Ag3Cu5 (Cmmm)

Ag3Cu5 was derived from Au3Cu5 (Cmmm) by replacing Au by Ag.

Structure relaxed by r2SCAN in our DFT code. Relaxed separately: the hybrid HSE06 (our DFT code), PBEsol (our DFT code) and the machine-learned potential PET-MAD-S 1.6.

Computing times, on virtual CPUs of a shared AMD EPYC server
Method | k-points | One run
r2SCAN (our DFT code) | 7×7×10 | 69 s on 1 CPU
PBEsol (our DFT code) | 7×7×10 | 47 s on 1 CPU
SCAN (VASP) | 7×7×10 | not given
HISS (our DFT code) | 6×6×8 | 46 s on 6 CPUs
HSE06 (our DFT code) | 6×6×8 | 50 s on 6 CPUs
PET-MAD-S 1.6 | n/a | under 1 s on 1 CPU
One run is the wall time to compute the 8-atom cell from scratch, at fixed geometry with those k-points, plus any analysis of its bands, orbitals and charges, which differs between methods.

HSE06 tends to make a metal's bands too wide and its moments too large, so a GGA is often nearer to measurement. The density of states is a broadened average over interpolated bands, and can be 20% or more from the value at the Fermi level itself.

The crystal is orthorhombic (Cmmm). Its primitive cell in JSON:
{"lattice_angstrom": [[3.7781, -3.8494, 0.0], [3.7781, 3.8494, 0.0], [0.0, 0.0, 3.7665]], "species": ["Cu", "Cu", "Cu", "Cu", "Cu", "Ag", "Ag", "Ag"], "fractional": [[0.0, 0.0, 0.0], [0.0, 0.5, 0.0], [0.5, 0.0, 0.0], [0.2457, 0.2457, 0.5], [0.7543, 0.7543, 0.5], [0.5, 0.5, 0.0], [0.76, 0.24, 0.5], [0.24, 0.76, 0.5]]}

Property | Method and value
Formation energy (eV/atom) | r2SCAN gives 0.120, HSE06 gives 0.077, PBEsol gives 0.100, PET-MAD-S 1.6 gives 0.113
Volume per atom (Å³) | r2SCAN gives 13.69, HSE06 gives 14.21, PBEsol gives 13.41, PET-MAD-S 1.6 gives 13.73
Bulk modulus (GPa) | PBEsol gives 145, PET-MAD-S 1.6 gives 115
Density of states within 0.4 eV of E_F (states/eV per atom) | r2SCAN gives 0.28, HSE06 gives 0.24, PBEsol gives 0.29

It has no band gap in r2SCAN. It has none in HISS or HSE06 either.

At 0 K, r2SCAN finds no imaginary vibration at the zone centre. In r2SCAN it is unstable against its elements.